Crystal record: In8SeS3 (Cm)

This crystal was modelled from In2Se (Cmcm) by replacing 75% of the Se by S in an ordered pattern.

We optimised the atoms and lattice with plane-wave PBEsol, keeping the symmetry. For comparison we relaxed it with the hybrid HSE06 and the machine-learned potential PET-MAD-S 1.6.

Computing times, on virtual CPUs of a shared Intel Xeon server
Method | k-points | One run
PBEsol | 5×5×5 | 3.2 min on 1 CPU
r2SCAN | 5×5×5 | 3.5 min on 1 CPU
HSE06 | 5×5×5 | 3.1 min on 8 CPUs
HSEsol | 5×5×5 | 2.7 min on 8 CPUs
PET-MAD-S 1.6 | n/a | under 1 s on 1 CPU
One run is the wall time to compute the 12-atom cell from scratch, at fixed geometry with those k-points, plus any analysis of its bands, orbitals and charges, which differs between methods.

PBEsol: This metal's shear constants change too much with the k-mesh or smearing to give. The formation energy's elemental references include the S8 molecule. HSE06 tends to make a metal's bands too wide and its moments too large, so a GGA is often nearer to measurement. The density of states is a broadened average over interpolated bands, and can be 20% or more from the value at the Fermi level itself.

{"space_group": "Cm (No. 8)", "abc_angstrom": [7.883, 11.799, 6.597], "angles": [90, 107.36, 90], "sites": [["S", "4b", 0.2139, 0.2496, 0.3549], ["S", "2a", 0.036, 0, 0.6444], ["Se", "2a", 0.5362, 0, 0.6454], ["In", "4b", 0.3859, 0.2494, 0.0428], ["In", "2a", 0.3594, 0, 0.9645], ["In", "2a", 0.8721, 0, 0.9622], ["In", "4b", 0.0399, 0.2458, 0.6594], ["In", "2a", 0.2036, 0, 0.3382], ["In", "2a", 0.7133, 0, 0.3311]]}

Property | Method and value
Formation energy (eV/atom) | PBEsol gives −0.310, HSE06 gives −0.325, PET-MAD-S 1.6 gives −0.406
Volume per atom (Å³) | PBEsol gives 24.40, HSE06 gives 25.46, PET-MAD-S 1.6 gives 25.33
Bulk modulus (GPa) | PBEsol gives 42
Density of states within 0.4 eV of E_F (states/eV per atom) | PBEsol gives 0.27, HSE06 gives 0.19

It has no band gap in PBEsol, and the states at the Fermi level are mainly In p and In s. It has none in HSE06 or HSEsol either.

At 0 K, PBEsol finds no imaginary vibration at the zone centre, though r2SCAN in a DFT program finds it unstable, with imaginary vibration at the zone centre (down to 42i cm⁻¹).